Relaxed structures: TaSiC2

In TaSiC2, one Si atom in 8 (site 1 of 2) was replaced by Al, Ga or In. All runs used one cell of 32 atoms, in which the atoms and the lattice relaxed.

TaSiC2 (P3m1), relaxed in r2SCAN:
{"group": "P3m1", "cell": {"a": 3.224, "c": 10.893}, "sites": [["C", "1a", 0, 0, 0.7747], ["C", "1b", "1/3", "2/3", 0.0007], ["C", "1b", "1/3", "2/3", 0.503], ["C", "1c", "2/3", "1/3", 0.2291], ["Si", "1a", 0, 0, 0.9468], ["Si", "1b", "1/3", "2/3", 0.1775], ["Ta", "1b", "1/3", "2/3", 0.6924], ["Ta", "1c", "2/3", "1/3", 0.4277]]}

TaSiC2 (P3m1), relaxed in r2SCAN+D3(BJ)-ATM:
{"group": "P3m1", "cell": {"a": 3.217, "c": 10.871}, "sites": [["C", "1a", 0, 0, 0.225], ["C", "1b", "1/3", "2/3", 0.4969], ["C", "1b", "1/3", "2/3", 0.9993], ["C", "1c", "2/3", "1/3", 0.7711], ["Si", "1a", 0, 0, 0.053], ["Si", "1b", "1/3", "2/3", 0.8225], ["Ta", "1b", "1/3", "2/3", 0.3076], ["Ta", "1c", "2/3", "1/3", 0.5726]]}

Al substituting for Si (site 1 of 2) in TaSiC2 (P3m1), 1 in 8, relaxed in r2SCAN:
{"group": "P3m1", "cell": {"a": 6.498, "c": 10.829}, "sites": [["Al", "1a", 0, 0, 0.9482], ["C", "1a", 0, 0, 0.7604], ["C", "1b", "1/3", "2/3", 0.2336], ["C", "1c", "2/3", "1/3", 0.0008], ["C", "1c", "2/3", "1/3", 0.5042], ["C", "3d", 0.1657, 0.3314, 0.5008], ["C", "3d", 0.1723, 0.3447, 0.0016], ["C", "3d", 0.3332, 0.1666, 0.2297], ["C", "3d", 0.5003, 0.0006, 0.7745], ["Si", "1c", "2/3", "1/3", 0.1772], ["Si", "3d", 0.0054, 0.5027, 0.9496], ["Si", "3d", 0.1677, 0.3353, 0.1762], ["Ta", "1b", "1/3", "2/3", 0.4299], ["Ta", "1c", "2/3", "1/3", 0.6965], ["Ta", "3d", 0.1681, 0.3362, 0.6925], ["Ta", "3d", 0.3352, 0.1676, 0.4276]]}

Al substituting for Si (site 1 of 2) in TaSiC2 (P3m1), 1 in 8, relaxed in PBEsol:
{"group": "P3m1", "cell": {"a": 6.473, "c": 10.813}, "sites": [["Al", "1a", 0, 0, 0.948], ["C", "1a", 0, 0, 0.7594], ["C", "1b", "1/3", "2/3", 0.2339], ["C", "1c", "2/3", "1/3", 0.0008], ["C", "1c", "2/3", "1/3", 0.5048], ["C", "3d", 0.1653, 0.3306, 0.5009], ["C", "3d", 0.1723, 0.3447, 0.0017], ["C", "3d", 0.3332, 0.1666, 0.2296], ["C", "3d", 0.5005, 0.0009, 0.7748], ["Si", "1c", "2/3", "1/3", 0.1779], ["Si", "3d", 0.0048, 0.5024, 0.9501], ["Si", "3d", 0.1676, 0.3352, 0.1768], ["Ta", "1b", "1/3", "2/3", 0.4297], ["Ta", "1c", "2/3", "1/3", 0.6963], ["Ta", "3d", 0.1687, 0.3373, 0.692], ["Ta", "3d", 0.3356, 0.1678, 0.4266]]}

Al substituting for Si (site 1 of 2) in TaSiC2 (P3m1), 1 in 8, relaxed in r2SCAN+D3(BJ)-ATM:
{"group": "P3m1", "cell": {"a": 6.483, "c": 10.806}, "sites": [["Al", "1a", 0, 0, 0.9483], ["C", "1a", 0, 0, 0.7608], ["C", "1b", "1/3", "2/3", 0.2334], ["C", "1c", "2/3", "1/3", 0.0008], ["C", "1c", "2/3", "1/3", 0.504], ["C", "3d", 0.1657, 0.3314, 0.5011], ["C", "3d", 0.1723, 0.3447, 0.0015], ["C", "3d", 0.3332, 0.1666, 0.2294], ["C", "3d", 0.5004, 0.0008, 0.7747], ["Si", "1c", "2/3", "1/3", 0.1772], ["Si", "3d", 0.0053, 0.5026, 0.9497], ["Si", "3d", 0.1677, 0.3353, 0.1761], ["Ta", "1b", "1/3", "2/3", 0.4296], ["Ta", "1c", "2/3", "1/3", 0.6963], ["Ta", "3d", 0.1681, 0.3362, 0.6926], ["Ta", "3d", 0.335, 0.1675, 0.4273]]}

Ga substituting for Si (site 1 of 2) in TaSiC2 (P3m1), 1 in 8, relaxed in r2SCAN:
{"group": "P3m1", "cell": {"a": 6.501, "c": 10.84}, "sites": [["C", "1a", 0, 0, 0.7579], ["C", "1b", "1/3", "2/3", 0.2341], ["C", "1c", "2/3", "1/3", 0.0008], ["C", "1c", "2/3", "1/3", 0.5046], ["C", "3d", 0.1654, 0.3308, 0.5003], ["C", "3d", 0.1739, 0.3478, 0.0024], ["C", "3d", 0.3332, 0.1666, 0.2295], ["C", "3d", 0.5003, 0.0005, 0.7745], ["Ga", "1a", 0, 0, 0.9498], ["Si", "1c", "2/3", "1/3", 0.1772], ["Si", "3d", 0.005, 0.5025, 0.9494], ["Si", "3d", 0.1679, 0.3358, 0.1768], ["Ta", "1b", "1/3", "2/3", 0.4305], ["Ta", "1c", "2/3", "1/3", 0.6968], ["Ta", "3d", 0.1685, 0.337, 0.6917], ["Ta", "3d", 0.3356, 0.1678, 0.4274]]}

Ga substituting for Si (site 1 of 2) in TaSiC2 (P3m1), 1 in 8, relaxed in PBEsol:
{"group": "P3m1", "cell": {"a": 6.474, "c": 10.825}, "sites": [["C", "1a", 0, 0, 0.7573], ["C", "1b", "1/3", "2/3", 0.2344], ["C", "1c", "2/3", "1/3", 0.0008], ["C", "1c", "2/3", "1/3", 0.5059], ["C", "3d", 0.1648, 0.3296, 0.5002], ["C", "3d", 0.1736, 0.3472, 0.0024], ["C", "3d", 0.3331, 0.1666, 0.2294], ["C", "3d", 0.5002, 0.0004, 0.7749], ["Ga", "1a", 0, 0, 0.9494], ["Si", "1c", "2/3", "1/3", 0.1779], ["Si", "3d", 0.0045, 0.5022, 0.95], ["Si", "3d", 0.1678, 0.3355, 0.1774], ["Ta", "1b", "1/3", "2/3", 0.4304], ["Ta", "1c", "2/3", "1/3", 0.6971], ["Ta", "3d", 0.1691, 0.3381, 0.6911], ["Ta", "3d", 0.3366, 0.1683, 0.4262]]}

Ga substituting for Si (site 1 of 2) in TaSiC2 (P3m1), 1 in 8, relaxed in r2SCAN+D3(BJ)-ATM:
{"group": "P3m1", "cell": {"a": 6.486, "c": 10.818}, "sites": [["C", "1a", 0, 0, 0.7584], ["C", "1b", "1/3", "2/3", 0.2339], ["C", "1c", "2/3", "1/3", 0.0008], ["C", "1c", "2/3", "1/3", 0.5046], ["C", "3d", 0.1654, 0.3307, 0.5005], ["C", "3d", 0.1739, 0.3478, 0.0024], ["C", "3d", 0.3332, 0.1666, 0.2293], ["C", "3d", 0.5003, 0.0005, 0.7747], ["Ga", "1a", 0, 0, 0.9499], ["Si", "1c", "2/3", "1/3", 0.1771], ["Si", "3d", 0.0049, 0.5024, 0.9496], ["Si", "3d", 0.1679, 0.3357, 0.1767], ["Ta", "1b", "1/3", "2/3", 0.4303], ["Ta", "1c", "2/3", "1/3", 0.6968], ["Ta", "3d", 0.1685, 0.3369, 0.6918], ["Ta", "3d", 0.3356, 0.1678, 0.4271]]}

In substituting for Si (site 1 of 2) in TaSiC2 (P3m1), 1 in 8, relaxed in r2SCAN:
{"group": "P3m1", "cell": {"a": 6.541, "c": 10.881}, "sites": [["C", "1a", 0, 0, 0.74], ["C", "1b", "1/3", "2/3", 0.2386], ["C", "1c", "2/3", "1/3", 0.0016], ["C", "1c", "2/3", "1/3", 0.508], ["C", "3d", 0.0002, 0.5001, 0.7756], ["C", "3d", 0.1636, 0.3272, 0.497], ["C", "3d", 0.1812, 0.3625, 0.0067], ["C", "3d", 0.3335, 0.1667, 0.2301], ["In", "1a", 0, 0, 0.9454], ["Si", "1c", "2/3", "1/3", 0.1775], ["Si", "3d", 0.008, 0.504, 0.9509], ["Si", "3d", 0.1694, 0.3388, 0.179], ["Ta", "1b", "1/3", "2/3", 0.4345], ["Ta", "1c", "2/3", "1/3", 0.7006], ["Ta", "3d", 0.1718, 0.3437, 0.688], ["Ta", "3d", 0.339, 0.1695, 0.4268]]}

In substituting for Si (site 1 of 2) in TaSiC2 (P3m1), 1 in 8, relaxed in PBEsol:
{"group": "P3m1", "cell": {"a": 6.511, "c": 10.865}, "sites": [["C", "1a", 0, 0, 0.7376], ["C", "1b", "1/3", "2/3", 0.2391], ["C", "1c", "2/3", "1/3", 0.0016], ["C", "1c", "2/3", "1/3", 0.5105], ["C", "3d", 0.0007, 0.5004, 0.7762], ["C", "3d", 0.1627, 0.3254, 0.4964], ["C", "3d", 0.1806, 0.3612, 0.0068], ["C", "3d", 0.3333, 0.1667, 0.23], ["In", "1a", 0, 0, 0.9432], ["Si", "1c", "2/3", "1/3", 0.1784], ["Si", "3d", 0.0071, 0.5035, 0.9515], ["Si", "3d", 0.1691, 0.3383, 0.1797], ["Ta", "1b", "1/3", "2/3", 0.4352], ["Ta", "1c", "2/3", "1/3", 0.7015], ["Ta", "3d", 0.1729, 0.3458, 0.6872], ["Ta", "3d", 0.3407, 0.1704, 0.4257]]}

In substituting for Si (site 1 of 2) in TaSiC2 (P3m1), 1 in 8, relaxed in r2SCAN+D3(BJ)-ATM:
{"group": "P3m1", "cell": {"a": 6.526, "c": 10.86}, "sites": [["C", "1a", 0, 0, 0.7401], ["C", "1b", "1/3", "2/3", 0.2384], ["C", "1c", "2/3", "1/3", 0.0016], ["C", "1c", "2/3", "1/3", 0.5082], ["C", "3d", 0.0002, 0.5001, 0.7758], ["C", "3d", 0.1635, 0.327, 0.497], ["C", "3d", 0.1812, 0.3624, 0.0067], ["C", "3d", 0.3334, 0.1667, 0.2298], ["In", "1a", 0, 0, 0.9453], ["Si", "1c", "2/3", "1/3", 0.1775], ["Si", "3d", 0.0079, 0.5039, 0.951], ["Si", "3d", 0.1694, 0.3388, 0.179], ["Ta", "1b", "1/3", "2/3", 0.4344], ["Ta", "1c", "2/3", "1/3", 0.7007], ["Ta", "3d", 0.1719, 0.3438, 0.6881], ["Ta", "3d", 0.3391, 0.1696, 0.4265]]}
